Relaxed structures: MgCdS2

In MgCdS2, one Cd atom in 9 (site 2 of 3) was replaced by Mn, Ag or In. All runs used one cell of 36 atoms, in which the atoms and the lattice relaxed.

MgCdS2 (P3m1), relaxed in r2SCAN+rVV10:
{"group": "P3m1", "cell": {"a": 4.078, "c": 19.805}, "sites": [["Cd", "1a", 0, 0, 0.1657], ["Cd", "1a", 0, 0, 0.4987], ["Cd", "1b", "1/3", "2/3", 0.6716], ["Mg", "1a", 0, 0, 0.8365], ["Mg", "1b", "1/3", "2/3", 0.3302], ["Mg", "1b", "1/3", "2/3", 0.9968], ["S", "1a", 0, 0, 0.2939], ["S", "1a", 0, 0, 0.6267], ["S", "1a", 0, 0, 0.96], ["S", "1b", "1/3", "2/3", 0.1204], ["S", "1b", "1/3", "2/3", 0.4538], ["S", "1b", "1/3", "2/3", 0.7998]]}

Mn substituting for Cd (site 2 of 3) in MgCdS2 (P3m1), 1 in 9, spin-polarized, relaxed in r2SCAN:
{"group": "P31m", "cell": {"a": 7.071, "c": 19.814}, "sites": [["Cd", "1a", 0, 0, 0.8349], ["Cd", "2b", "1/3", "2/3", 0.5022], ["Cd", "2b", "1/3", "2/3", 0.8327], ["Cd", "3c", 0, 0.67, 0.33], ["Mg", "1a", 0, 0, 0.1633], ["Mg", "2b", "1/3", "2/3", 0.1646], ["Mg", "3c", 0, 0.6659, 0.0031], ["Mg", "3c", 0, 0.6688, 0.6679], ["Mn", "1a", 0, 0, 0.5017], ["S", "1a", 0, 0, 0.0397], ["S", "1a", 0, 0, 0.3792], ["S", "1a", 0, 0, 0.7065], ["S", "2b", "1/3", "2/3", 0.0408], ["S", "2b", "1/3", "2/3", 0.3738], ["S", "2b", "1/3", "2/3", 0.704], ["S", "3c", 0, 0.6653, 0.8792], ["S", "3c", 0, 0.6678, 0.2013], ["S", "3c", 0, 0.6794, 0.5439]]}

Mn substituting for Cd (site 2 of 3) in MgCdS2 (P3m1), 1 in 9, spin-polarized, relaxed in PBEsol:
{"group": "P31m", "cell": {"a": 7.033, "c": 19.647}, "sites": [["Cd", "1a", 0, 0, 0.8348], ["Cd", "2b", "1/3", "2/3", 0.5023], ["Cd", "2b", "1/3", "2/3", 0.8321], ["Cd", "3c", 0, 0.6708, 0.3311], ["Mg", "1a", 0, 0, 0.1641], ["Mg", "2b", "1/3", "2/3", 0.1658], ["Mg", "3c", 0, 0.6656, 0.0029], ["Mg", "3c", 0, 0.6692, 0.6673], ["Mn", "1a", 0, 0, 0.5017], ["S", "1a", 0, 0, 0.0396], ["S", "1a", 0, 0, 0.3805], ["S", "1a", 0, 0, 0.7065], ["S", "2b", "1/3", "2/3", 0.0411], ["S", "2b", "1/3", "2/3", 0.3739], ["S", "2b", "1/3", "2/3", 0.7036], ["S", "3c", 0, 0.665, 0.8781], ["S", "3c", 0, 0.6681, 0.2026], ["S", "3c", 0, 0.682, 0.5423]]}

Mn substituting for Cd (site 2 of 3) in MgCdS2 (P3m1), 1 in 9, spin-polarized, relaxed in r2SCAN+rVV10:
{"group": "P31m", "cell": {"a": 7.044, "c": 19.747}, "sites": [["Cd", "1a", 0, 0, 0.8349], ["Cd", "2b", "1/3", "2/3", 0.5022], ["Cd", "2b", "1/3", "2/3", 0.8325], ["Cd", "3c", 0, 0.6702, 0.3301], ["Mg", "1a", 0, 0, 0.1634], ["Mg", "2b", "1/3", "2/3", 0.1648], ["Mg", "3c", 0, 0.6658, 0.0031], ["Mg", "3c", 0, 0.6688, 0.6679], ["Mn", "1a", 0, 0, 0.5017], ["S", "1a", 0, 0, 0.0397], ["S", "1a", 0, 0, 0.3793], ["S", "1a", 0, 0, 0.7065], ["S", "2b", "1/3", "2/3", 0.0409], ["S", "2b", "1/3", "2/3", 0.3739], ["S", "2b", "1/3", "2/3", 0.7039], ["S", "3c", 0, 0.6652, 0.8792], ["S", "3c", 0, 0.6679, 0.2014], ["S", "3c", 0, 0.6795, 0.5439]]}

Ag substituting for Cd (site 2 of 3) in MgCdS2 (P3m1), 1 in 9, relaxed in r2SCAN:
{"group": "P31m", "cell": {"a": 7.06, "c": 19.942}, "sites": [["Ag", "1a", 0, 0, 0.5027], ["Cd", "1a", 0, 0, 0.8342], ["Cd", "2b", "1/3", "2/3", 0.5007], ["Cd", "2b", "1/3", "2/3", 0.8341], ["Cd", "3c", 0, 0.6709, 0.3282], ["Mg", "1a", 0, 0, 0.1634], ["Mg", "2b", "1/3", "2/3", 0.1632], ["Mg", "3c", 0, 0.6667, 0.003], ["Mg", "3c", 0, 0.6669, 0.6694], ["S", "1a", 0, 0, 0.0403], ["S", "1a", 0, 0, 0.3753], ["S", "1a", 0, 0, 0.7065], ["S", "2b", "1/3", "2/3", 0.0402], ["S", "2b", "1/3", "2/3", 0.3734], ["S", "2b", "1/3", "2/3", 0.7063], ["S", "3c", 0, 0.6663, 0.2003], ["S", "3c", 0, 0.6666, 0.8799], ["S", "3c", 0, 0.6692, 0.5459]]}

Ag substituting for Cd (site 2 of 3) in MgCdS2 (P3m1), 1 in 9, relaxed in PBEsol:
{"group": "P31m", "cell": {"a": 7.025, "c": 19.78}, "sites": [["Ag", "1a", 0, 0, 0.503], ["Cd", "1a", 0, 0, 0.8339], ["Cd", "2b", "1/3", "2/3", 0.5008], ["Cd", "2b", "1/3", "2/3", 0.8336], ["Cd", "3c", 0, 0.6714, 0.3292], ["Mg", "1a", 0, 0, 0.1642], ["Mg", "2b", "1/3", "2/3", 0.1641], ["Mg", "3c", 0, 0.6667, 0.0028], ["Mg", "3c", 0, 0.667, 0.6689], ["S", "1a", 0, 0, 0.0404], ["S", "1a", 0, 0, 0.3764], ["S", "1a", 0, 0, 0.7065], ["S", "2b", "1/3", "2/3", 0.0404], ["S", "2b", "1/3", "2/3", 0.3735], ["S", "2b", "1/3", "2/3", 0.706], ["S", "3c", 0, 0.6665, 0.2015], ["S", "3c", 0, 0.6665, 0.8787], ["S", "3c", 0, 0.6708, 0.5444]]}

Ag substituting for Cd (site 2 of 3) in MgCdS2 (P3m1), 1 in 9, relaxed in r2SCAN+rVV10:
{"group": "P31m", "cell": {"a": 7.031, "c": 19.877}, "sites": [["Ag", "1a", 0, 0, 0.5025], ["Cd", "1a", 0, 0, 0.8339], ["Cd", "2b", "1/3", "2/3", 0.5006], ["Cd", "2b", "1/3", "2/3", 0.8339], ["Cd", "3c", 0, 0.671, 0.3283], ["Mg", "1a", 0, 0, 0.1635], ["Mg", "2b", "1/3", "2/3", 0.1633], ["Mg", "3c", 0, 0.6667, 0.0029], ["Mg", "3c", 0, 0.6669, 0.6693], ["S", "1a", 0, 0, 0.0404], ["S", "1a", 0, 0, 0.3756], ["S", "1a", 0, 0, 0.7064], ["S", "2b", "1/3", "2/3", 0.0403], ["S", "2b", "1/3", "2/3", 0.3735], ["S", "2b", "1/3", "2/3", 0.7062], ["S", "3c", 0, 0.6664, 0.2005], ["S", "3c", 0, 0.6666, 0.8799], ["S", "3c", 0, 0.6695, 0.5458]]}

In substituting for Cd (site 2 of 3) in MgCdS2 (P3m1), 1 in 9, relaxed in r2SCAN:
{"group": "P31m", "cell": {"a": 7.104, "c": 20.0}, "sites": [["Cd", "1a", 0, 0, 0.835], ["Cd", "2b", "1/3", "2/3", 0.5002], ["Cd", "2b", "1/3", "2/3", 0.8362], ["Cd", "3c", 0, 0.6638, 0.3259], ["In", "1a", 0, 0, 0.5008], ["Mg", "1a", 0, 0, 0.163], ["Mg", "2b", "1/3", "2/3", 0.1614], ["Mg", "3c", 0, 0.6653, 0.6726], ["Mg", "3c", 0, 0.6674, 0.0031], ["S", "1a", 0, 0, 0.0401], ["S", "1a", 0, 0, 0.3699], ["S", "1a", 0, 0, 0.7069], ["S", "2b", "1/3", "2/3", 0.0389], ["S", "2b", "1/3", "2/3", 0.3729], ["S", "2b", "1/3", "2/3", 0.7084], ["S", "3c", 0, 0.6627, 0.5486], ["S", "3c", 0, 0.6654, 0.1982], ["S", "3c", 0, 0.6676, 0.8802]]}

In substituting for Cd (site 2 of 3) in MgCdS2 (P3m1), 1 in 9, relaxed in PBEsol:
{"group": "P31m", "cell": {"a": 7.077, "c": 19.822}, "sites": [["Cd", "1a", 0, 0, 0.8349], ["Cd", "2b", "1/3", "2/3", 0.4999], ["Cd", "2b", "1/3", "2/3", 0.8361], ["Cd", "3c", 0, 0.6639, 0.3269], ["In", "1a", 0, 0, 0.501], ["Mg", "1a", 0, 0, 0.1637], ["Mg", "2b", "1/3", "2/3", 0.1625], ["Mg", "3c", 0, 0.6654, 0.6726], ["Mg", "3c", 0, 0.6673, 0.003], ["S", "1a", 0, 0, 0.04], ["S", "1a", 0, 0, 0.3706], ["S", "1a", 0, 0, 0.7068], ["S", "2b", "1/3", "2/3", 0.039], ["S", "2b", "1/3", "2/3", 0.3726], ["S", "2b", "1/3", "2/3", 0.7082], ["S", "3c", 0, 0.6626, 0.5474], ["S", "3c", 0, 0.6657, 0.1993], ["S", "3c", 0, 0.6675, 0.879]]}

In substituting for Cd (site 2 of 3) in MgCdS2 (P3m1), 1 in 9, relaxed in r2SCAN+rVV10:
{"group": "P31m", "cell": {"a": 7.075, "c": 19.936}, "sites": [["Cd", "1a", 0, 0, 0.8347], ["Cd", "2b", "1/3", "2/3", 0.5], ["Cd", "2b", "1/3", "2/3", 0.8361], ["Cd", "3c", 0, 0.6637, 0.326], ["In", "1a", 0, 0, 0.5006], ["Mg", "1a", 0, 0, 0.1631], ["Mg", "2b", "1/3", "2/3", 0.1615], ["Mg", "3c", 0, 0.6653, 0.6726], ["Mg", "3c", 0, 0.6675, 0.0031], ["S", "1a", 0, 0, 0.0402], ["S", "1a", 0, 0, 0.37], ["S", "1a", 0, 0, 0.7068], ["S", "2b", "1/3", "2/3", 0.0389], ["S", "2b", "1/3", "2/3", 0.3731], ["S", "2b", "1/3", "2/3", 0.7084], ["S", "3c", 0, 0.663, 0.5487], ["S", "3c", 0, 0.6653, 0.1984], ["S", "3c", 0, 0.6677, 0.8802]]}
